Relaxed structures from a DFT study of W on Al's site in AlN (P63mc)

They can include metastable forms and reference structures, such as a clean host or a free molecule. Learned potentials proposed many of the starting structures, and made any amorphous part.

A periodic cell (Al31N32W, charge +3), relaxed in DD-RSH-CAM:
64
Lattice="7.7677 2.6908 -4.9791 -1.5535 8.0724 -4.9791 7.7677 2.6908 4.9791" pbc="T T T"
N 7.766 9.866 -8.052
N 4.659 9.867 -8.05
Al 6.214 8.967 -7.454
N 4.66 6.278 -5.561
N 7.769 6.261 -5.555
N 3.112 8.966 -5.564
N 6.218 8.971 -5.561
N 9.314 8.973 -5.565
N 10.867 11.663 -5.565
W 7.764 4.483 -5.008
Al 3.098 7.18 -4.964
Al 4.665 9.861 -4.975
Al 7.767 9.857 -4.969
Al 10.87 9.868 -4.969
Al 4.573 4.527 -4.943
Al 6.133 7.229 -4.943
Al 9.397 7.234 -4.943
Al 12.415 12.461 -4.943
N 1.551 4.486 -3.072
N 4.655 4.486 -3.07
N 7.764 4.486 -3.149
N 10.874 4.485 -3.073
N 3.106 7.175 -3.072
N 6.21 7.179 -3.07
N 9.32 7.176 -3.07
N 12.422 7.176 -3.07
N 4.658 9.867 -3.072
N 7.767 9.864 -3.066
N 10.875 9.866 -3.074
N 13.978 9.871 -3.069
Al 3.096 3.584 -2.481
Al 1.567 6.276 -2.481
Al 4.649 6.285 -2.469
Al 10.876 6.279 -2.475
Al 3.115 8.958 -2.482
Al 6.211 8.98 -2.481
Al 9.332 8.981 -2.481
Al 12.421 8.973 -2.488
Al 10.87 11.644 -2.482
Al 6.129 3.542 -2.444
Al 9.404 3.539 -2.441
Al 7.764 6.374 -2.443
N 1.538 0.905 -0.576
N 3.107 3.589 -0.581
N 6.217 3.591 -0.577
N 9.317 3.589 -0.575
N 4.653 6.282 -0.58
N 7.766 6.274 -0.577
N 10.874 6.274 -0.582
N 13.995 6.285 -0.577
N 6.213 8.967 -0.581
N 9.326 8.966 -0.584
Al 3.197 1.833 0.034
Al 4.66 4.505 0.006
Al 7.768 4.484 0.001
Al 10.881 4.489 0.01
Al 6.196 7.165 0.007
Al 9.328 7.174 0.004
Al 7.777 9.768 0.035
N 7.765 4.486 1.936
N 10.876 4.485 1.913
Al 6.191 3.577 2.388
Al 9.341 3.576 2.389
Al 7.764 6.303 2.387

A periodic cell (Al31N32W, charge +2, net moment 1 μB), relaxed in DD-RSH-CAM:
64
Lattice="7.7677 2.6908 -4.9791 -1.5535 8.0724 -4.9791 7.7677 2.6908 4.9791" pbc="T T T"
N 7.766 9.87 -8.051
N 4.658 9.868 -8.041
Al 3.105 8.959 -7.458
Al 6.214 8.973 -7.457
N 4.673 6.271 -5.56
N 7.801 6.333 -5.564
N 3.116 8.964 -5.562
N 6.217 8.978 -5.564
N 9.323 8.981 -5.565
N 10.865 11.652 -5.565
W 7.73 4.5 -5.073
Al 3.106 7.176 -4.968
Al 6.162 7.228 -4.951
Al 4.664 9.862 -4.976
Al 7.77 9.863 -4.974
Al 10.873 9.866 -4.968
Al 4.584 4.506 -4.948
Al 9.39 7.233 -4.941
Al 12.412 12.465 -4.94
N 1.556 4.491 -3.075
N 4.653 4.484 -3.069
N 7.752 4.491 -3.114
N 10.87 4.483 -3.069
N 3.11 7.174 -3.076
N 6.211 7.181 -3.071
N 9.317 7.174 -3.063
N 12.418 7.175 -3.071
N 4.656 9.861 -3.074
N 7.769 9.858 -3.076
N 10.876 9.865 -3.07
N 13.976 9.874 -3.072
Al 3.099 3.583 -2.479
Al 6.164 3.568 -2.453
Al 9.352 3.568 -2.463
Al 1.564 6.283 -2.483
Al 4.654 6.282 -2.474
Al 7.757 6.328 -2.455
Al 10.87 6.276 -2.477
Al 3.107 8.957 -2.483
Al 6.214 8.977 -2.48
Al 9.329 8.974 -2.48
Al 12.425 8.971 -2.487
N 1.586 0.885 -0.615
N 3.11 3.585 -0.577
N 6.217 3.591 -0.569
N 9.313 3.591 -0.573
N 13.944 6.225 -0.574
N 4.657 6.28 -0.581
N 7.765 6.273 -0.57
N 10.867 6.271 -0.584
N 6.219 8.969 -0.578
N 9.33 8.964 -0.584
Al 3.167 1.808 0.028
Al 4.659 4.497 0.005
Al 7.767 4.484 0.017
Al 10.877 4.484 0.005
Al 6.203 7.17 0.006
Al 9.324 7.174 0.003
Al 7.785 9.809 0.026
N 10.882 4.487 1.903
N 7.761 4.487 1.974
Al 6.178 3.567 2.418
Al 9.354 3.568 2.425
Al 7.767 6.32 2.421

A periodic cell (Al31N32W, charge +1, net moment 2 μB), relaxed in DD-RSH-CAM:
64
Lattice="7.7677 2.6908 -4.9791 -1.5535 8.0724 -4.9791 7.7677 2.6908 4.9791" pbc="T T T"
N 4.658 9.872 -8.045
N 7.771 9.866 -8.042
Al 3.111 8.966 -7.458
Al 6.21 8.977 -7.46
N 4.671 6.271 -5.557
N 7.765 6.405 -5.59
N 3.129 8.963 -5.563
N 6.211 8.989 -5.565
N 9.328 8.985 -5.564
N 10.864 11.645 -5.564
W 7.767 4.485 -5.155
Al 3.111 7.173 -4.972
Al 9.354 7.224 -4.951
Al 4.665 9.869 -4.975
Al 7.769 9.864 -4.977
Al 10.874 9.866 -4.965
Al 12.402 12.503 -4.951
Al 4.597 4.49 -4.949
Al 0.027 7.118 -4.949
Al 6.177 7.227 -4.949
N 1.561 4.493 -3.08
N 4.654 4.484 -3.061
N 7.764 4.486 -3.076
N 10.876 4.481 -3.063
N 3.109 7.174 -3.078
N 6.21 7.18 -3.061
N 9.315 7.174 -3.066
N 12.41 7.181 -3.081
N 4.657 9.855 -3.08
N 7.77 9.853 -3.081
N 10.873 9.867 -3.066
N 13.968 9.879 -3.081
Al -0.004 3.646 -2.527
Al 3.101 3.583 -2.478
Al 6.202 3.586 -2.469
Al 9.328 3.583 -2.469
Al 1.565 6.283 -2.48
Al 4.656 6.28 -2.478
Al 7.762 6.29 -2.469
Al 10.866 6.277 -2.48
Al 3.108 8.956 -2.48
Al 6.215 8.975 -2.478
Al 9.326 8.966 -2.479
Al 12.425 8.97 -2.483
N 1.664 0.832 -0.61
N 3.099 3.581 -0.577
N 6.214 3.595 -0.564
N 9.311 3.593 -0.564
N 13.87 6.216 -0.611
N 4.655 6.281 -0.583
N 7.76 6.274 -0.564
N 10.856 6.27 -0.586
N 6.215 8.978 -0.577
N 9.336 8.952 -0.584
Al 3.169 1.798 0.03
Al 4.653 4.495 0.002
Al 7.763 4.486 0.033
Al 10.877 4.483 0.002
Al 6.201 7.176 0.002
Al 9.321 7.168 0.004
N 10.887 4.488 1.898
N 7.764 4.486 2.015
Al 6.161 3.561 2.452
Al 9.37 3.559 2.451

A periodic cell (Al31N32W, net moment 1 μB), relaxed in DD-RSH-CAM:
64
Lattice="7.7677 2.6908 -4.9791 -1.5535 8.0724 -4.9791 7.7677 2.6908 4.9791" pbc="T T T"
N 4.658 9.869 -8.049
N 7.776 9.859 -8.04
Al 3.115 8.97 -7.463
Al 6.21 8.975 -7.467
N 4.667 6.275 -5.562
N 7.746 6.464 -5.603
N 3.139 8.967 -5.567
N 6.207 8.996 -5.574
N 9.338 8.984 -5.568
N 10.87 11.638 -5.568
W 7.827 4.445 -5.332
Al 3.112 7.173 -4.98
Al 6.186 7.226 -4.95
Al 9.328 7.21 -4.954
Al 4.67 9.879 -4.985
Al 7.772 9.861 -4.993
Al 10.876 9.866 -4.967
Al 12.402 12.534 -4.954
Al 4.601 4.485 -4.95
Al 0.031 7.117 -4.947
N 1.563 4.49 -3.09
N 4.648 4.487 -3.06
N 7.77 4.483 -3.095
N 10.886 4.481 -3.061
N 3.109 7.175 -3.085
N 6.206 7.186 -3.06
N 9.317 7.176 -3.069
N 12.409 7.184 -3.098
N 7.774 9.847 -3.099
N 4.661 9.856 -3.091
N 10.873 9.868 -3.067
N 13.965 9.878 -3.097
Al -0.002 3.649 -2.499
Al 3.099 3.579 -2.483
Al 6.229 3.599 -2.505
Al 9.306 3.596 -2.495
Al 1.567 6.278 -2.482
Al 4.657 6.281 -2.485
Al 7.765 6.26 -2.506
Al 10.868 6.279 -2.487
Al 3.114 8.958 -2.482
Al 6.217 8.981 -2.483
Al 9.325 8.962 -2.484
Al 12.43 8.969 -2.488
N 1.742 0.789 -0.641
N 3.094 3.579 -0.583
N 6.21 3.599 -0.58
N 9.313 3.592 -0.574
N 13.807 6.204 -0.626
N 4.654 6.283 -0.591
N 7.755 6.277 -0.58
N 10.847 6.272 -0.595
N 9.339 8.943 -0.588
N 6.215 8.986 -0.583
Al 3.174 1.797 0.032
Al 4.651 4.494 -0.01
Al 7.761 4.489 0.025
Al 10.881 4.484 -0.014
Al 6.202 7.179 -0.01
Al 9.314 7.161 -0.005
N 10.895 4.489 1.879
N 7.763 4.487 2.004
Al 9.379 3.554 2.443
Al 6.159 3.558 2.478

A periodic cell (Al31N32W, charge -1), relaxed in DD-RSH-CAM:
64
Lattice="7.7677 2.6908 -4.9791 -1.5535 8.0724 -4.9791 7.7677 2.6908 4.9791" pbc="T T T"
N 4.658 9.858 -8.039
N 7.774 9.852 -8.034
Al 3.107 8.97 -7.453
Al 6.213 8.967 -7.459
N 4.67 6.273 -5.552
N 7.764 6.53 -5.598
N 3.145 8.967 -5.56
N 6.205 9.002 -5.568
N 9.347 8.992 -5.562
N 10.867 11.626 -5.562
W 7.771 4.482 -5.477
Al 3.109 7.174 -4.974
Al 4.67 9.886 -4.982
Al 7.774 9.869 -4.99
Al 10.88 9.863 -4.957
Al 4.604 4.475 -4.942
Al 0.034 7.135 -4.944
Al 6.194 7.229 -4.942
Al 9.338 7.218 -4.944
Al 12.4 12.521 -4.944
N 1.559 4.487 -3.091
N 4.638 4.488 -3.053
N 7.764 4.487 -3.121
N 10.89 4.487 -3.055
N 3.106 7.176 -3.078
N 6.2 7.194 -3.053
N 9.327 7.182 -3.06
N 12.417 7.183 -3.096
N 4.661 9.861 -3.091
N 7.774 9.853 -3.098
N 10.879 9.864 -3.056
N 13.969 9.873 -3.096
Al -0.004 3.618 -2.474
Al 3.087 3.573 -2.477
Al 6.235 3.605 -2.526
Al 9.295 3.603 -2.523
Al 1.561 6.271 -2.477
Al 4.657 6.281 -2.482
Al 7.763 6.252 -2.526
Al 10.877 6.28 -2.48
Al 3.117 8.966 -2.477
Al 6.217 8.994 -2.477
Al 9.321 8.969 -2.474
Al 12.445 8.96 -2.477
N 1.777 0.768 -0.626
N 3.099 3.579 -0.576
N 6.208 3.597 -0.6
N 9.321 3.588 -0.6
N 13.761 6.155 -0.618
N 4.657 6.28 -0.587
N 7.757 6.279 -0.6
N 10.842 6.27 -0.589
N 9.342 8.938 -0.581
N 6.217 8.98 -0.576
Al 3.158 1.785 0.035
Al 4.66 4.487 -0.007
Al 7.766 4.486 0.005
Al 10.876 4.478 -0.011
Al 6.212 7.174 -0.007
Al 9.309 7.157 -0.003
N 7.77 4.484 1.915
N 10.89 4.487 1.881
Al 6.187 3.576 2.505
Al 9.353 3.57 2.497

A periodic cell (Al31N32W, charge -2, net moment 5 μB), relaxed in DD-RSH-CAM:
64
Lattice="7.7677 2.6908 -4.9791 -1.5535 8.0724 -4.9791 7.7677 2.6908 4.9791" pbc="T T T"
N 7.789 9.843 -8.027
N 4.641 9.853 -8.031
Al 6.21 8.97 -7.454
Al 3.09 8.971 -7.447
N 7.758 6.462 -5.714
N 4.632 6.294 -5.573
N 3.105 8.974 -5.552
N 6.202 8.975 -5.564
N 9.352 8.954 -5.554
N 10.903 11.64 -5.554
Al 4.695 4.494 -4.978
Al 6.222 7.141 -4.978
Al 9.298 7.127 -4.968
Al -0.026 7.213 -4.967
Al 3.086 7.187 -4.974
Al 7.782 9.83 -4.983
Al 4.652 9.852 -4.976
Al 10.877 9.864 -4.97
Al 12.458 12.6 -4.968
W 7.766 4.484 -4.726
N 1.572 4.487 -3.1
N 4.642 4.479 -3.062
N 3.112 7.172 -3.072
N 6.209 7.194 -3.062
N 9.322 7.198 -3.052
N 12.396 7.2 -3.103
N 4.667 9.848 -3.1
N 7.763 9.842 -3.103
N 10.859 9.874 -3.071
N 13.944 9.881 -3.103
N 10.906 4.476 -3.048
N 7.773 4.482 -2.612
Al 3.096 3.582 -2.488
Al 1.568 6.255 -2.468
Al 4.669 6.273 -2.493
Al 10.872 6.28 -2.475
Al 3.134 8.967 -2.468
Al 6.213 8.98 -2.489
Al 9.311 8.983 -2.468
Al 12.414 8.977 -2.486
Al 6.189 3.572 -2.446
Al 9.355 3.568 -2.441
Al 7.768 6.307 -2.446
N 1.71 0.806 -0.735
N 13.818 6.194 -0.735
N 3.108 3.589 -0.597
N 4.66 6.278 -0.596
N 10.863 6.285 -0.585
N 6.213 8.967 -0.597
N 9.315 8.968 -0.573
N 6.163 3.563 -0.542
N 9.384 3.551 -0.539
N 7.763 6.334 -0.542
Al 7.773 4.481 -0.117
Al 3.061 1.797 0.012
Al 4.638 4.487 -0.002
Al 10.912 4.489 -0.004
Al 6.2 7.193 -0.002
Al 9.329 7.189 0.003
N 7.762 4.487 1.825
N 10.893 4.5 1.876
Al 6.202 3.591 2.424
Al 9.323 3.586 2.423
Al 7.758 6.287 2.424

A periodic cell (Al31N32W, charge -3), relaxed in DD-RSH-CAM:
64
Lattice="7.7677 2.6908 -4.9791 -1.5535 8.0724 -4.9791 7.7677 2.6908 4.9791" pbc="T T T"
N 4.639 9.862 -8.001
N 7.793 9.735 -7.896
Al 3.062 8.994 -7.429
Al 6.186 8.953 -7.417
N 7.683 6.398 -5.608
N 4.598 6.314 -5.54
N 9.372 8.912 -5.514
N 3.065 9.005 -5.511
N 6.154 8.978 -5.545
N 10.949 11.644 -5.514
W 8.262 4.199 -5.067
Al 7.78 9.819 -5.07
Al 4.638 4.51 -4.965
Al 6.18 7.182 -4.965
Al 4.627 9.88 -4.95
Al 9.287 7.015 -4.929
Al 3.044 7.211 -4.943
Al 10.876 9.865 -4.936
Al 12.548 12.665 -4.929
Al -0.109 7.201 -4.84
N 7.755 9.817 -3.183
N 1.55 4.455 -3.063
N 4.635 4.498 -3.071
N 6.189 7.19 -3.071
N 12.405 7.217 -3.075
N 4.684 9.884 -3.063
N 13.934 9.865 -3.075
N 3.104 7.176 -3.039
N 9.314 7.196 -3.022
N 10.845 9.883 -3.029
N 7.682 4.534 -2.859
N 11.001 4.527 -2.916
Al 9.298 3.6 -2.713
Al -0.033 3.583 -2.473
Al 3.103 3.572 -2.488
Al 6.19 3.593 -2.473
Al 4.661 6.278 -2.47
Al 7.751 6.296 -2.473
Al 6.226 8.98 -2.488
Al 9.277 8.995 -2.45
Al 12.397 8.987 -2.454
Al 1.583 6.219 -2.407
Al 10.875 6.31 -2.437
Al 3.173 8.972 -2.407
N 1.825 0.736 -1.024
N 3.165 3.629 -0.609
N 6.175 3.582 -0.567
N 9.348 3.571 -0.585
N 4.659 6.279 -0.575
N 7.752 6.315 -0.567
N 10.837 6.325 -0.565
N 13.835 6.291 -0.628
N 6.206 8.898 -0.609
N 9.269 8.986 -0.532
Al 7.764 4.487 -0.121
Al 10.921 4.496 -0.091
Al 4.658 4.504 0.015
Al 6.195 7.168 0.015
Al 9.292 7.197 0.029
Al 3.029 1.875 0.14
N 7.724 4.51 1.797
N 10.91 4.519 1.796
Al 9.323 3.586 2.17
Al 6.202 3.617 2.506

A periodic cell (Al31N32W, charge -4, net moment 3 μB), relaxed in DD-RSH-CAM:
64
Lattice="7.7677 2.6908 -4.9791 -1.5535 8.0724 -4.9791 7.7677 2.6908 4.9791" pbc="T T T"
N 4.62 9.836 -8.018
N 7.801 9.761 -7.981
Al 6.202 8.956 -7.451
Al 3.046 8.974 -7.418
N 7.699 6.437 -5.759
N 4.612 6.294 -5.564
N 6.163 8.963 -5.569
N 9.359 8.893 -5.53
N 3.035 8.972 -5.523
N 10.936 11.612 -5.528
Al 4.705 4.487 -4.982
Al 6.213 7.132 -4.992
Al 3.057 7.199 -4.954
Al 4.6 9.835 -4.967
Al 7.784 9.806 -5.045
Al 10.865 9.834 -4.956
Al 12.47 12.616 -4.956
Al 9.256 6.939 -4.905
Al -0.073 7.294 -4.932
W 7.949 4.438 -4.611
N 7.763 9.823 -3.168
N 1.568 4.462 -3.111
N 4.633 4.476 -3.077
N 6.203 7.198 -3.077
N 12.404 7.219 -3.1
N 4.694 9.845 -3.094
N 10.854 9.88 -3.055
N 13.922 9.877 -3.12
N 3.116 7.157 -3.05
N 9.35 7.239 -2.99
N 11.026 4.514 -2.926
Al 9.354 3.603 -2.596
Al 3.088 3.562 -2.497
N 7.683 4.496 -2.47
Al 4.677 6.26 -2.49
Al 7.783 6.313 -2.481
Al 6.233 8.988 -2.497
Al 9.296 9.012 -2.451
Al 12.405 8.984 -2.48
Al 6.149 3.551 -2.443
Al 1.573 6.208 -2.43
Al 10.895 6.298 -2.444
Al 3.181 8.959 -2.431
N 1.628 0.791 -0.922
N 13.819 6.197 -0.736
N 9.396 3.535 -0.587
N 3.124 3.593 -0.627
N 4.665 6.267 -0.596
N 10.861 6.311 -0.564
N 7.76 6.37 -0.56
N 6.208 8.967 -0.603
N 9.282 9.006 -0.552
N 6.117 3.53 -0.54
Al 7.756 4.475 -0.282
Al 10.919 4.482 -0.067
Al 4.619 4.471 0.001
Al 6.198 7.199 -0.013
Al 9.316 7.213 -0.003
Al 2.822 1.837 0.124
N 7.733 4.494 1.723
N 10.894 4.5 1.815
Al 9.29 3.59 2.278
Al 6.218 3.599 2.425
Al 7.741 6.264 2.393

A periodic cell (Al31N32W, charge -1, net moment 2 μB), relaxed in DD-RSH-CAM:
64
Lattice="7.7677 2.6908 -4.9791 -1.5535 8.0724 -4.9791 7.7677 2.6908 4.9791" pbc="T T T"
N 4.659 9.872 -8.05
N 7.78 9.853 -8.033
Al 3.117 8.978 -7.46
Al 6.207 8.976 -7.464
N 4.635 6.293 -5.565
N 7.7 6.494 -5.602
N 3.147 8.982 -5.563
N 6.194 9.007 -5.574
N 9.343 8.971 -5.566
N 10.884 11.64 -5.565
W 7.958 4.373 -5.3
Al 4.601 4.501 -4.959
Al 3.089 7.186 -4.982
Al 6.17 7.218 -4.959
Al 9.297 7.165 -4.963
Al 7.774 9.846 -5.004
Al 4.668 9.892 -4.978
Al 10.872 9.868 -4.967
Al 12.425 12.583 -4.963
N 1.553 4.483 -3.084
N 4.64 4.495 -3.062
N 10.893 4.481 -3.054
N 3.101 7.179 -3.083
N 6.195 7.189 -3.062
N 9.315 7.175 -3.072
N 12.409 7.191 -3.097
N 7.775 9.832 -3.118
N 4.662 9.868 -3.084
N 10.865 9.872 -3.064
N 13.959 9.876 -3.096
N 7.767 4.485 -3.036
Al -0.01 3.631 -2.467
Al 3.096 3.581 -2.485
Al 6.227 3.605 -2.511
Al 9.302 3.599 -2.496
Al 1.566 6.269 -2.475
Al 4.653 6.283 -2.485
Al 7.759 6.259 -2.511
Al 10.865 6.282 -2.485
Al 3.121 8.964 -2.475
Al 6.215 8.982 -2.484
Al 9.319 8.956 -2.481
Al 12.422 8.973 -2.483
N 1.848 0.727 -0.705
N 3.108 3.593 -0.59
N 6.205 3.605 -0.579
N 9.325 3.585 -0.568
N 13.76 6.228 -0.624
N 4.648 6.285 -0.591
N 7.748 6.278 -0.579
N 10.831 6.277 -0.595
N 9.329 8.928 -0.584
N 6.209 8.965 -0.59
Al 3.164 1.81 0.031
Al 4.652 4.5 -0.007
Al 7.764 4.487 0.014
Al 10.895 4.489 -0.025
Al 6.197 7.175 -0.007
Al 9.303 7.156 0.002
Al 7.782 9.809 0.031
N 10.908 4.496 1.861
N 7.776 4.48 1.983
Al 9.397 3.544 2.411
Al 6.171 3.575 2.512

A periodic cell (Al31N32W, charge -2, net moment 1 μB), relaxed in DD-RSH-CAM:
64
Lattice="7.7677 2.6908 -4.9791 -1.5535 8.0724 -4.9791 7.7677 2.6908 4.9791" pbc="T T T"
N 7.784 9.784 -7.974
N 4.643 9.871 -8.023
Al 3.081 8.986 -7.442
Al 6.193 8.966 -7.438
N 7.691 6.378 -5.598
N 6.176 8.984 -5.558
N 4.613 6.307 -5.548
N 9.35 8.929 -5.533
N 3.096 8.996 -5.529
N 10.918 11.644 -5.529
W 8.215 4.238 -4.982
Al 4.634 4.507 -4.967
Al 3.069 7.2 -4.955
Al 6.184 7.184 -4.971
Al 7.775 9.837 -5.04
Al 4.647 9.881 -4.953
Al -0.034 7.133 -4.905
Al 9.284 7.067 -4.948
Al 10.869 9.862 -4.95
Al 12.478 12.632 -4.95
N 1.541 4.465 -3.064
N 4.624 4.499 -3.071
N 3.099 7.18 -3.053
N 6.186 7.198 -3.072
N 12.409 7.212 -3.075
N 7.761 9.829 -3.149
N 4.678 9.885 -3.062
N 13.941 9.873 -3.078
N 10.976 4.52 -2.971
N 9.311 7.184 -3.042
N 10.852 9.879 -3.045
N 7.67 4.534 -2.873
Al 9.299 3.619 -2.638
Al -0.035 3.586 -2.473
Al 3.094 3.581 -2.487
Al 6.17 3.598 -2.466
Al 4.655 6.281 -2.477
Al 7.74 6.303 -2.469
Al 10.875 6.304 -2.452
Al 6.217 8.983 -2.487
Al 9.298 8.977 -2.469
Al 12.405 8.985 -2.462
Al 1.569 6.242 -2.434
Al 3.155 8.972 -2.43
N 1.828 0.722 -0.889
N 3.146 3.621 -0.599
N 6.178 3.585 -0.564
N 9.341 3.575 -0.6
N 4.654 6.284 -0.58
N 7.748 6.311 -0.566
N 10.841 6.303 -0.573
N 13.845 6.287 -0.609
N 6.203 8.932 -0.594
N 9.305 8.954 -0.557
Al 7.761 4.487 -0.088
Al 10.902 4.49 -0.06
Al 4.655 4.506 0.015
Al 6.192 7.173 0.014
Al 9.302 7.173 0.025
Al 3.098 1.856 0.097
N 7.742 4.499 1.83
N 10.897 4.508 1.833
Al 9.329 3.578 2.267
Al 6.201 3.618 2.516

A periodic cell (Al31N32W, charge -2, net moment 3 μB), relaxed in DD-RSH-CAM:
64
Lattice="7.7677 2.6908 -4.9791 -1.5535 8.0724 -4.9791 7.7677 2.6908 4.9791" pbc="T T T"
N 7.793 9.794 -7.988
N 4.647 9.87 -8.023
Al 3.086 8.98 -7.441
Al 6.208 8.973 -7.446
N 4.643 6.288 -5.55
N 7.734 6.41 -5.6
N 6.184 8.986 -5.564
N 3.118 8.979 -5.539
N 9.361 8.952 -5.548
N 10.908 11.634 -5.548
Al 9.308 7.132 -4.951
Al 3.085 7.188 -4.967
Al 6.201 7.195 -4.971
Al 7.778 9.847 -5.044
Al 4.648 9.87 -4.955
Al 10.878 9.864 -4.953
Al 12.459 12.589 -4.95
W 8.052 4.32 -4.905
Al -0.031 7.217 -4.931
N 7.767 9.825 -3.158
N 1.557 4.468 -3.068
N 4.626 4.491 -3.072
N 3.11 7.173 -3.064
N 6.191 7.201 -3.072
N 12.404 7.2 -3.073
N 4.675 9.871 -3.068
N 13.948 9.874 -3.074
N 10.949 4.497 -3.009
N 9.311 7.185 -3.045
N 10.861 9.873 -3.05
N 7.637 4.56 -2.809
Al 9.265 3.62 -2.644
Al -0.018 3.602 -2.483
Al 3.096 3.57 -2.49
Al 1.572 6.25 -2.453
Al 4.661 6.277 -2.479
Al 10.868 6.281 -2.467
Al 3.14 8.966 -2.453
Al 6.223 8.987 -2.489
Al 9.301 8.981 -2.462
Al 12.413 8.978 -2.465
Al 6.158 3.588 -2.436
Al 7.738 6.327 -2.436
N 1.821 0.742 -0.872
N 3.121 3.595 -0.597
N 9.334 3.579 -0.6
N 13.851 6.241 -0.62
N 4.661 6.277 -0.579
N 10.845 6.295 -0.585
N 6.214 8.953 -0.597
N 9.317 8.954 -0.56
N 6.173 3.58 -0.539
N 7.753 6.317 -0.539
Al 7.764 4.486 -0.068
Al 10.896 4.484 -0.065
Al 3.055 1.799 0.048
Al 4.641 4.49 0.018
Al 6.199 7.189 0.018
Al 9.311 7.183 0.024
Al 12.404 7.176 0.008
N 10.909 4.505 1.821
N 7.756 4.491 1.88
Al 9.359 3.565 2.31
Al 6.192 3.595 2.496

A periodic cell (Al31N32W, net moment 3 μB), relaxed in DD-RSH-CAM:
64
Lattice="7.7677 2.6908 -4.9791 -1.5535 8.0724 -4.9791 7.7677 2.6908 4.9791" pbc="T T T"
N 4.659 9.877 -8.06
N 7.776 9.86 -8.046
Al 3.117 8.974 -7.467
Al 6.207 8.979 -7.469
N 4.645 6.287 -5.574
N 7.72 6.438 -5.616
N 3.145 8.975 -5.571
N 6.204 8.995 -5.576
N 9.334 8.976 -5.573
N 10.874 11.644 -5.573
W 7.885 4.423 -5.122
Al 4.616 4.502 -4.971
Al 3.1 7.18 -4.986
Al 6.176 7.206 -4.971
Al 9.316 7.187 -4.976
Al 7.771 9.85 -4.993
Al 4.67 9.879 -4.98
Al 10.872 9.867 -4.976
Al 12.411 12.554 -4.975
N 1.555 4.487 -3.087
N 4.649 4.49 -3.072
N 10.885 4.48 -3.066
N 3.105 7.176 -3.088
N 6.204 7.183 -3.072
N 9.311 7.17 -3.081
N 12.404 7.19 -3.099
N 7.772 9.841 -3.102
N 4.66 9.864 -3.086
N 10.865 9.872 -3.076
N 13.957 9.881 -3.1
N 7.772 4.48 -3.009
Al -0.017 3.64 -2.51
Al 3.102 3.586 -2.492
Al 6.207 3.595 -2.483
Al 9.329 3.584 -2.468
Al 1.566 6.275 -2.485
Al 4.655 6.281 -2.493
Al 7.758 6.279 -2.484
Al 10.863 6.279 -2.49
Al 3.116 8.96 -2.486
Al 6.213 8.975 -2.492
Al 9.323 8.957 -2.49
Al 12.418 8.976 -2.491
N 1.769 0.771 -0.664
N 3.103 3.585 -0.594
N 6.208 3.6 -0.57
N 9.324 3.585 -0.559
N 13.822 6.24 -0.633
N 4.651 6.285 -0.597
N 7.754 6.277 -0.57
N 10.848 6.274 -0.597
N 9.337 8.933 -0.594
N 6.214 8.977 -0.593
Al 3.173 1.8 0.019
Al 4.648 4.499 -0.01
Al 7.765 4.486 0.019
Al 10.89 4.489 -0.014
Al 6.196 7.18 -0.011
Al 9.316 7.16 -0.002
Al 7.799 9.802 0.018
N 10.899 4.494 1.877
N 7.776 4.48 1.993
Al 9.387 3.549 2.422
Al 6.161 3.577 2.472

A periodic cell (Al31N32W, charge -4, net moment 1 μB), relaxed in DD-RSH-CAM:
64
Lattice="7.7677 2.6908 -4.9791 -1.5535 8.0724 -4.9791 7.7677 2.6908 4.9791" pbc="T T T"
N 4.604 9.784 -7.984
N 7.823 9.732 -7.945
Al 6.206 8.944 -7.448
Al 3.038 8.954 -7.411
N 7.696 6.388 -5.731
N 4.607 6.298 -5.564
N 6.171 8.968 -5.566
N 9.367 8.894 -5.527
N 3.031 8.976 -5.52
N 10.953 11.641 -5.527
Al 3.038 7.204 -4.952
Al 6.205 7.16 -5.02
Al 4.596 9.838 -4.978
Al 7.792 9.809 -5.045
Al 10.875 9.854 -4.961
Al 9.25 6.972 -4.917
Al -0.186 7.393 -4.886
Al 12.554 12.699 -4.919
W 7.885 4.407 -4.478
N 7.763 9.828 -3.17
N 1.575 4.447 -3.106
N 4.65 4.464 -3.101
N 6.218 7.177 -3.101
N 12.396 7.207 -3.113
N 4.695 9.85 -3.104
N 10.849 9.871 -3.058
N 13.928 9.863 -3.115
N 11.011 4.487 -2.964
N 3.128 7.152 -3.047
N 9.356 7.251 -3.003
Al 9.379 3.545 -2.571
Al 3.096 3.549 -2.504
Al 6.169 3.504 -2.466
N 7.699 4.511 -2.489
Al 4.685 6.253 -2.498
Al 7.811 6.341 -2.469
Al 10.884 6.282 -2.469
Al 6.233 8.982 -2.505
Al 12.398 8.976 -2.486
Al 1.592 6.194 -2.429
Al 3.19 8.96 -2.429
Al 9.291 9.021 -2.432
N 1.642 0.835 -0.915
N 13.842 6.268 -0.747
N 6.123 3.534 -0.558
N 9.394 3.535 -0.599
N 3.108 3.589 -0.625
N 4.666 6.264 -0.603
N 10.844 6.3 -0.586
N 7.758 6.367 -0.56
N 6.204 8.953 -0.625
N 9.267 9.016 -0.541
Al 7.759 4.478 -0.271
Al 10.927 4.476 -0.066
Al 4.618 4.469 -0.011
Al 6.197 7.203 -0.013
Al 9.304 7.228 -0.001
Al 12.427 7.174 -0.04
Al 2.813 1.832 0.096
N 7.738 4.491 1.717
N 10.896 4.492 1.809
Al 9.293 3.593 2.294
Al 6.219 3.605 2.412
Al 7.745 6.251 2.409
